Relaxed structures: RbKPtI6

In RbKPtI6, every K atom was replaced by Na, Cs or Tl. Each began in the structure of RbKPtI6, and the atoms and the lattice relaxed within its symmetry.

RbKPtI6 (F-43m), unstable to distortion according to a learned potential, relaxed in PW91 (ABINIT):
{"group": "F-43m", "cell": {"a": 11.462}, "sites": [["I", "24f", 0, 0, 0.2364], ["K", "4d", 0.25, 0.25, 0.75], ["Pt", "4a", 0, 0, 0], ["Rb", "4c", 0.25, 0.25, 0.25]]}

RbTlPtI6 (F-43m), unstable to distortion according to a learned potential, relaxed in PW91 (ABINIT):
{"group": "F-43m", "cell": {"a": 11.364}, "sites": [["I", "24f", 0, 0, 0.2381], ["Pt", "4a", 0, 0, 0], ["Rb", "4c", 0.25, 0.25, 0.25], ["Tl", "4d", 0.25, 0.25, 0.75]]}

RbTlPtI6 (F-43m), held on the lattice of RbKPtI6, relaxed in PBEsol (VASP):
{"group": "F-43m", "cell": {"a": 11.102}, "sites": [["I", "24f", 0, 0, 0.2402], ["Pt", "4a", 0, 0, 0], ["Rb", "4d", 0.25, 0.25, 0.75], ["Tl", "4c", 0.25, 0.25, 0.25]]}
